Computed properties of Sn3GeSe8 (C2/m)

The starting structure is that of SnSe2 (P-3m1), with 1/4 of the Sn replaced by Ge in one ordered arrangement.

How was it computed?
The geometry is from PBE+D3(BJ) (GPAW, 550 eV cutoff) under symmetry constraints. Single-point runs followed with r2SCAN+rVV10 (VASP) and all-electron LDA (VWN) (FLEUR).

Computing times, on virtual CPUs of a shared server
Method | k-points | One run
PBE+D3(BJ) (GPAW) | 8×5×8 | 7.3 min on 8 CPUs
LDA (VWN) (FLEUR) | 8×5×8 | not given
r2SCAN+rVV10 (VASP) | 8×5×8 | not given
One run is the wall time to compute the 12-atom cell from scratch, at fixed geometry with those k-points, plus any analysis of its bands, orbitals and charges, which differs between methods.

The density of states is a broadened average over interpolated bands, and can be 20% or more from the value at the Fermi level itself.

Where are the atoms?
Monoclinic, C2/m (No. 12), with a = 24.745 Å, b = 3.781 Å, c = 6.549 Å, β = 105.2°
Ge 2a (0, 0, 0)
Se 4i (0.1822, 0, 0.515), 4i (0.5634, 0, 0.218), 4i (0.6829, 0, 0.018), 4i (0.0649, 0, 0.745)
Sn 2d (0, 1/2, 1/2), 4i (0.2504, 0, 0.250)

What does the calculation predict?
Property | Method and value
Band gap (eV) | PBE+D3(BJ) gives 0.08, r2SCAN+rVV10 gives 0.29, LDA (VWN) gives 0.00
Formation energy (eV/atom) | PBE+D3(BJ) gives −0.309
Volume per atom (Å³) | PBE+D3(BJ) gives 24.63
Density of states within 0.4 eV of E_F (states/eV per atom) | LDA (VWN) gives 0.21